Relaxed structures: Sb4Se3Te3

One point defect at a time was put into Sb4Se3Te3: Sb vacancy (site 1 of 2); Te vacancy (3-fold site). The perfect cell has 30 atoms. Its lattice was held, and the atoms relaxed.

Sb4Se3Te3 (P-1), relaxed in PBE+D3(BJ) (VASP):
{"group": "P-1", "cell": {"a": 4.154, "b": 7.185, "c": 9.929, "alpha": 76.59, "beta": 90.0, "gamma": 90.0}, "sites": [["Sb", "2i", 0.0011, 0.6151, 0.1997], ["Sb", "2i", 0.4992, 0.9081, 0.8053], ["Se", "1a", 0, 0, 0], ["Se", "2i", 0.4988, 0.2835, 0.6395], ["Te", "1e", 0.5, 0.5, 0], ["Te", "2i", 0.0008, 0.2144, 0.372]]}

A neutral Sb vacancy (site 1 of 2) in Sb4Se3Te3 (P-1), 30-atom cell, relaxed in PBE+D3(BJ) (VASP):
29
Lattice="7.1845 -4.1537 0.0342 -2.3478 4.1537 9.6473 -7.1845 -8.3073 -0.0342" pbc="T T T"
Se 0.009 -8.311 0.025
Te -3.55 -6.217 -0.002
Se 0.05 -0.024 0.039
Se 0.031 -4.142 0.131
Sb -4.856 -8.396 1.677
Sb 2.363 -8.225 1.805
Sb 2.167 -4.165 1.836
Sb -1.005 -10.336 1.988
Sb -1.195 -6.263 1.969
Sb -1.132 -2.07 1.982
Se -5.895 -6.187 3.38
Se 1.225 -2.122 3.428
Se 1.238 -6.192 3.467
Te -2.437 -4.152 3.646
Te -2.419 -8.326 3.66
Te -2.221 0.035 3.878
Te -0.139 0.013 5.819
Te -7.134 -4.155 5.979
Te 0.063 -4.177 6.035
Se -3.549 -2.119 6.21
Se -3.565 -6.274 6.276
Se 3.582 -1.991 6.324
Sb -4.682 -4.282 7.691
Sb 2.504 -4.044 7.67
Sb -1.24 -2.101 7.695
Sb -1.331 2.142 7.727
Sb -1.341 -6.289 7.773
Te 1.324 -1.969 9.607
Te 1.313 1.958 9.623

A neutral Te vacancy (3-fold site) in Sb4Se3Te3 (P-1), 30-atom cell, relaxed in PBE+D3(BJ) (VASP):
29
Lattice="7.1845 -4.1537 0.0342 -2.3478 4.1537 9.6473 -7.1845 -8.3073 -0.0342" pbc="T T T"
Te -3.55 -10.368 0.002
Se -0.029 -4.182 0.003
Se -7.166 -8.251 0.119
Sb -5.024 -8.306 1.77
Sb -1.108 -6.578 1.947
Sb -4.802 -4.179 1.915
Sb 2.299 -4.163 1.93
Sb -1.173 -2.107 1.948
Sb -1.18 -9.986 2.002
Se -6.031 -6.2 3.407
Se 1.196 -6.291 3.455
Se 1.176 -2.059 3.457
Te -2.382 -4.275 3.596
Te 4.765 -4.067 3.593
Te -7.166 -4.19 6.031
Te 0.083 -4.138 6.044
Se -3.506 -6.291 6.105
Se -3.52 -2.054 6.135
Te 0.03 0.04 6.079
Se 3.713 -2.019 6.227
Sb -4.652 -4.162 7.633
Sb -1.169 -6.242 7.712
Sb -4.625 -0.003 7.697
Sb 2.508 0.016 7.66
Sb -1.232 -2.052 7.769
Sb -1.265 2.073 7.919
Se -2.324 -4.174 9.646
Te -5.887 -2.101 9.583
Te 1.258 -2.068 9.659
